Crystal record: Sr2In2Si2PN5 (P1)

Sr2In2Si2PN5 was built from SrAlSiN3 (P21) by replacing 16.7% of the N by P in an ordered pattern, then replacing Al by In.

Method
Our DFT code relaxed the cell in r2SCAN, with our DFT code's soft PAW datasets, plane waves to 500 eV, Gaussian smearing of 0.02 eV. That geometry also served for the hybrid HSE06 (our DFT code). A copy was also relaxed with PBEsol (our DFT code).

Computing times, on virtual CPUs of a shared AMD EPYC server
Method | k-points | One run
r2SCAN (our DFT code) | 5×5×5 | 1.8 min on 1 CPU
PBEsol (our DFT code) | 5×5×5 | 88 s on 1 CPU
r2SCAN+SOC (our DFT code) | 5×5×5 | 98 s on 2 CPUs
HLE17 (VASP) | 5×5×5 | not given
HSE06 (our DFT code) | 3×3×3 | 60 s on 1 CPU
DSH (our DFT code) | 3×3×3 | 76 s on 1 CPU
One run is the wall time to compute the 12-atom cell from scratch, at fixed geometry with those k-points, plus any analysis of its bands, orbitals and charges, which differs between methods. One run of DSH (our DFT code) leaves out the run for its permittivity.

The formation energy's elemental references include orthorhombic P.

Structure
The crystal is triclinic, P1 (No. 1), with a = 5.725 Å, b = 5.960 Å, c = 6.284 Å, α = 116.7°, β = 90.2°, γ = 94.0°. Its sites are P (0.321, 0.516, 0.130); N (0.836, 0.459, 0.868), (0.949, 0.972, 0.215), (0.530, 0.030, 0.790), (0.891, 0.610, 0.405), (0.401, 0.368, 0.591); In (0.536, 0.668, 0.516), (0.028, 0.343, 0.505); Si (0.961, 0.663, 0.160), (0.543, 0.327, 0.811); Sr (0.494, 0.024, 0.183), (0.999, 0.021, 0.826). Si has 3 N at 1.71 to 1.80 and 1 P at 2.25 to 2.27 Å.

Stability
At 0 K, r2SCAN finds no imaginary vibration at the zone centre.

Properties
Property | r2SCAN | HSE06 | PBEsol
Band gap (eV) | 1.88 | 2.51 | 1.52
Formation energy (eV/atom) | −0.778 | n/a | −0.695
Volume per atom (Å³) | 15.91 | n/a | 15.75
Mean static permittivity | 14.4 | n/a | 15.4
Bulk modulus (GPa) | n/a | n/a | 111
Harmonic-mean electron mass (m_e) | 0.321 | n/a | 0.302

In r2SCAN the gap is indirect; the valence edge is mainly N p and P p.